Crystal record: Ba3Rh2CrO9 (P63/mmc)

The starting structure is that of Ba3Ru2CuO9 (Cmcm), with Cu replaced by Cr, and Ru replaced by Rh.

VASP relaxed the atoms and the lattice in PBE+U, with PBE PAW potentials (O, Cr_pv, Rh_pv, Ba_sv_GW), a 520 eV cutoff, Gaussian smearing of 0.05 eV, U = 3.7 eV on Cr d and 5×5×2 k-points along the computed cell's own vectors. r2SCAN was run once at that geometry, with no U, from the same starting spins. Its potential for Cr has the 3p shell in the core. The spins are collinear and spin–orbit coupling is left out, so no moment has an orbital part. An atom's moment is the part within a sphere round it, so the atoms' moments needn't add up to the cell's. In a test, such moments on V to Ni lay typically 0.2 to 0.4 μB from measured ordered moments. In a test, a search of spin orders like the one below ended with antiparallel spins for three in four known antiferromagnets, and with parallel ones for seven in eight ferromagnets.

Computing times, on virtual CPUs of a shared server
Method | k-points | Work | Runs | Total CPU time
PBE+U (VASP) | 5×5×2 | 1 cell of 30 atoms, relaxed | 6 | 19 h
r2SCAN (VASP) | 5×5×2 | 1 cell of 30 atoms, fixed geometry | 1 | 4.6 h
A total includes any relaxation, mostly from another method's geometry, and further runs for band edges, spin states, other properties or references, whose cells and meshes can differ.

In a metal, r2SCAN tends to overstate moments. The PBE+U formation energy is against the pure elements, each relaxed by the same method but with no U on Cr. It includes the fitted corrections of Wang et al. (2021) that the Materials Project uses: −0.687 eV for each O and −1.999 eV for each Cr. In a test on known compounds, such values lay typically 0.05 eV per atom from measured enthalpies, and over 0.18 in one case of ten. It doesn't show whether the crystal is stable against other compounds.

The crystal is hexagonal (P63/mmc). Its 30-atom cell in JSON:
{"lattice_angstrom": [[2.8767, -4.9826, 0.0], [2.8767, 4.9826, 0.0], [0.0, 0.0, 14.2536]], "species": ["O", "O", "O", "O", "O", "O", "O", "O", "O", "O", "O", "O", "O", "O", "O", "O", "O", "O", "Cr", "Cr", "Rh", "Rh", "Rh", "Rh", "Ba", "Ba", "Ba", "Ba", "Ba", "Ba"], "fractional": [[0.8336, 0.6673, 0.9197], [0.6673, 0.8336, 0.0803], [0.1664, 0.3327, 0.4197], [0.3327, 0.1664, 0.5803], [0.1664, 0.3327, 0.0803], [0.3327, 0.1664, 0.9197], [0.8336, 0.6673, 0.5803], [0.6673, 0.8336, 0.4197], [0.1664, 0.8336, 0.0803], [0.8336, 0.1664, 0.9197], [0.8336, 0.1664, 0.5803], [0.1664, 0.8336, 0.4197], [0.4849, 0.5151, 0.25], [0.5151, 0.4849, 0.75], [0.4849, 0.9698, 0.25], [0.9698, 0.4849, 0.75], [0.5151, 0.0302, 0.75], [0.0302, 0.5151, 0.25], [0.0, 0.0, 0.0], [0.0, 0.0, 0.5], [0.6667, 0.3333, 0.8428], [0.3333, 0.6667, 0.1572], [0.3333, 0.6667, 0.3428], [0.6667, 0.3333, 0.6572], [0.6667, 0.3333, 0.0844], [0.3333, 0.6667, 0.9156], [0.3333, 0.6667, 0.5844], [0.6667, 0.3333, 0.4156], [0.0, 0.0, 0.75], [0.0, 0.0, 0.25]]}

Spin moments in μB, in the same order of atoms:
PBE+U: −0.12 −0.12 −0.12 −0.12 −0.12 −0.12 −0.12 −0.12 −0.12 −0.12 −0.12 −0.12 −0.10 −0.10 −0.10 −0.10 −0.10 −0.10 2.77 2.77 −0.78 −0.78 −0.78 −0.78 0.00 0.00 0.00 0.00 −0.01 −0.01
r2SCAN: 0.05 0.05 0.05 0.05 0.05 0.05 0.05 0.05 0.05 0.05 0.05 0.05 −0.03 −0.03 −0.03 −0.03 −0.03 −0.03 2.44 2.44 0.19 0.19 0.19 0.19 0.00 0.00 0.00 0.00 0.00 0.00

Net spin moment of the 30-atom cell: PBE+U gives 0.01 μB, r2SCAN gives 6.14 μB
Formation energy: PBE+U gives −2.259 eV/atom
Volume: PBE+U gives 13.62 Å³ per atom

In PBE+U the state given has antiparallel spins that cancel, and no gap or one of under 0.1 eV. Its spins started with sizes of 4 μB on Cr and 1 μB on Rh. The crystal was first relaxed from a start with parallel spins, and two other patterns of signs were then tried at that geometry. The first state is the one given. The nearest other had antiparallel spins that don't cancel, with a net moment of 5.90 μB for this cell, and lay 24 meV per atom of Cr or Rh above it. An order that wasn't tried may lie lower. The relaxation kept the symmetry of the atoms and their starting spins. Any distortions of under 0.02 Å were then averaged out. The crystal started in the space group Cmcm and ended in P63/mmc. r2SCAN reached another spin state than PBE+U did.